Relaxed structures: Sc2Cu3Ga

In Sc2Cu3Ga, every Sc atom was replaced by Ti, Zr or Hf. Each began in the structure of Sc2Cu3Ga, and the atoms and the lattice relaxed within its symmetry.

Ti2Cu3Ga (R-3m), spin-polarized, relaxed in PBEsol:
{"group": "R-3m", "cell": {"a": 4.869, "c": 11.892}, "sites": [["Cu", "9d", 0, 0.5, 0.5], ["Ga", "3a", 0, 0, 0], ["Ti", "6c", 0, 0, 0.3749]]}

Ti2Cu3Ga (R-3m), spin-polarized, relaxed in r2SCAN+D3(BJ)-ATM:
{"group": "R-3m", "cell": {"a": 4.879, "c": 11.922}, "sites": [["Cu", "9d", 0, 0.5, 0.5], ["Ga", "3a", 0, 0, 0], ["Ti", "6c", 0, 0, 0.3751]]}

Zr2Cu3Ga (R-3m), spin-polarized, unstable to distortion according to a learned potential, relaxed in PBEsol:
{"group": "R-3m", "cell": {"a": 5.04, "c": 12.352}, "sites": [["Cu", "9d", 0, 0.5, 0.5], ["Ga", "3a", 0, 0, 0], ["Zr", "6c", 0, 0, 0.3757]]}

Zr2Cu3Ga (R-3m), spin-polarized, unstable to distortion according to a learned potential, relaxed in r2SCAN+D3(BJ)-ATM:
{"group": "R-3m", "cell": {"a": 5.081, "c": 12.387}, "sites": [["Cu", "9d", 0, 0.5, 0.5], ["Ga", "3a", 0, 0, 0], ["Zr", "6c", 0, 0, 0.3753]]}

Hf2Cu3Ga (R-3m), spin-polarized, relaxed in PBEsol:
{"group": "R-3m", "cell": {"a": 5.009, "c": 12.273}, "sites": [["Cu", "9d", 0, 0.5, 0.5], ["Ga", "3a", 0, 0, 0], ["Hf", "6c", 0, 0, 0.3754]]}

Hf2Cu3Ga (R-3m), spin-polarized, relaxed in r2SCAN+D3(BJ)-ATM:
{"group": "R-3m", "cell": {"a": 5.035, "c": 12.285}, "sites": [["Cu", "9d", 0, 0.5, 0.5], ["Ga", "3a", 0, 0, 0], ["Hf", "6c", 0, 0, 0.3751]]}

Ti2Cu3Ga (R-3m), held on the lattice of Sc2Cu3Ga, spin-polarized, relaxed in r2SCAN:
{"group": "R-3m", "cell": {"a": 5.076, "c": 12.307}, "sites": [["Cu", "9d", 0, 0.5, 0.5], ["Ga", "3a", 0, 0, 0], ["Ti", "6c", 0, 0, 0.3752]]}

Ti2Cu3Ga (R-3m), held on the lattice of Sc2Cu3Ga, spin-polarized, relaxed in PBEsol:
{"group": "R-3m", "cell": {"a": 5.043, "c": 12.236}, "sites": [["Cu", "9d", 0, 0.5, 0.5], ["Ga", "3a", 0, 0, 0], ["Ti", "6c", 0, 0, 0.3747]]}

Ti2Cu3Ga (R-3m), held on the lattice of Sc2Cu3Ga, spin-polarized, relaxed in r2SCAN+D3(BJ)-ATM:
{"group": "R-3m", "cell": {"a": 5.054, "c": 12.254}, "sites": [["Cu", "9d", 0, 0.5, 0.5], ["Ga", "3a", 0, 0, 0], ["Ti", "6c", 0, 0, 0.3752]]}
